Computed properties of YCu2GeAs (I4mm)

This crystal was built from YRu2GeP (I4mm) by replacing P by As, then replacing Ru by Cu.

How was it computed?
The geometry is from r2SCAN (500 eV cutoff) under symmetry constraints. Values from the hybrid HSE06, PBEsol and the machine-learned potential MACE-MPA-0 follow a separate relaxation.

Computing times, on virtual CPUs of a shared Intel Xeon server
Method | k-points | One run
r2SCAN | 9×9×9 | 62 s on 1 CPU
PBEsol | 9×9×9 | 65 s on 1 CPU
r2SCAN+SOC | 9×9×9 | 2 min on 1 CPU
HSE06 | 7×7×7 | 50 s on 4 CPUs
MACE-MPA-0 | n/a | under 1 s on 1 CPU
One run is the wall time to compute the 5-atom cell from scratch, at fixed geometry with those k-points, plus any analysis of its bands, orbitals and charges, which differs between methods.

HSE06 tends to make a metal's bands too wide and its moments too large, so a GGA is often nearer to measurement. The density of states is a broadened average over interpolated bands, and can be 20% or more from the value at the Fermi level itself.

Where are the atoms?
{"space_group": "I4mm (No. 107)", "abc_angstrom": [4.023, 4.023, 10.501], "angles": [90, 90, 90], "sites": [["As", "2a", 0, 0, 0.3843], ["Ge", "2a", 0, 0, 0.6237], ["Y", "2a", 0, 0, 0.003], ["Cu", "4b", 0, 0.5, 0.2476]]}

What is known of its stability?
At 0 K, r2SCAN finds it unstable, with imaginary vibration at the zone centre (down to 56i cm⁻¹).

What does the calculation predict?
Formation energy (eV/atom): r2SCAN gives −0.556, HSE06 gives −0.589, PBEsol gives −0.539, MACE-MPA-0 gives −0.539
Volume per atom (Å³): r2SCAN gives 16.99, HSE06 gives 17.18, PBEsol gives 16.56, MACE-MPA-0 gives 17.16
Density of states at E_F (states/eV per atom): r2SCAN gives 0.46, HSE06 gives 0.37, PBEsol gives 0.48
Highest phonon at Γ (cm⁻¹): r2SCAN gives 242, PBEsol gives 245, MACE-MPA-0 gives 238

It has no band gap in r2SCAN. It has none in HSE06 either.